Cs2ZnSn (Cmcm)

Cs2ZnSn was modelled from Cs2ZnSi (Cmcm) by replacing Si by Sn.

HSE06: hybrid DFT (our DFT code), gave the structure
r2SCAN: meta-GGA DFT (our DFT code), relaxed for itself
SevenNet-l3i5: machine-learned potential, relaxed for itself
SCAN: meta-GGA DFT (VASP), relaxed for itself

Computing times, on virtual CPUs of a shared AMD EPYC server
Method | k-points | One run
HSE06 (our DFT code) | 4×4×4 | 42 s on 4 CPUs
r2SCAN (our DFT code) | 4×4×4 | 52 s on 1 CPU
SCAN (VASP) | 4×4×4 | not given
HISS (our DFT code) | 3×3×3 | 35 s on 2 CPUs
SevenNet-l3i5 | n/a | under 1 s on 1 CPU
One run is the wall time to compute the 8-atom cell from scratch, at fixed geometry with those k-points, plus any analysis of its bands, orbitals and charges, which differs between methods. Semilocal runs correct the energies, forces and stresses of HISS (our DFT code) for a coarse k-mesh, and a single run's time leaves them out.

Property | Method and value
Band gap (eV) | HSE06 gives 0.99, r2SCAN gives 0.87, SCAN gives 0.86
Formation energy (eV/atom) | HSE06 gives −0.191, r2SCAN gives −0.262, SevenNet-l3i5 gives −0.148, SCAN gives −0.245
Volume per atom (Å³) | HSE06 gives 45.06, r2SCAN gives 44.13, SevenNet-l3i5 gives 45.22, SCAN gives 43.72
Bulk modulus (GPa) | SevenNet-l3i5 gives 11
Harmonic-mean electron mass (m_e) | r2SCAN gives 0.718
Harmonic-mean hole mass (m_e) | r2SCAN gives 0.85
Shear modulus (GPa) | SevenNet-l3i5 gives 4
Debye temperature from elasticity (K) | SevenNet-l3i5 gives 94

In HSE06 the gap is direct. PBEsol in our DFT code disagrees on the band gap, giving 0.61 eV.

At 0 K, HSE06 finds no imaginary vibration at the zone centre, though SevenNet-l3i5 finds a vibration that is very soft or unstable.

The crystal is orthorhombic (Cmcm). Its primitive cell in POSCAR format:
Cs2ZnSn
1.0
6.0643 -4.2042 0
6.0643 4.2042 0
0 0 7.069
Sn Zn Cs
2 2 4
Direct
0.2282 0.7718 0.25
0.7718 0.2282 0.75
0 0 0
0 0 0.5
0.8231 0.5069 0.25
0.1769 0.4931 0.75
0.5069 0.8231 0.75
0.4931 0.1769 0.25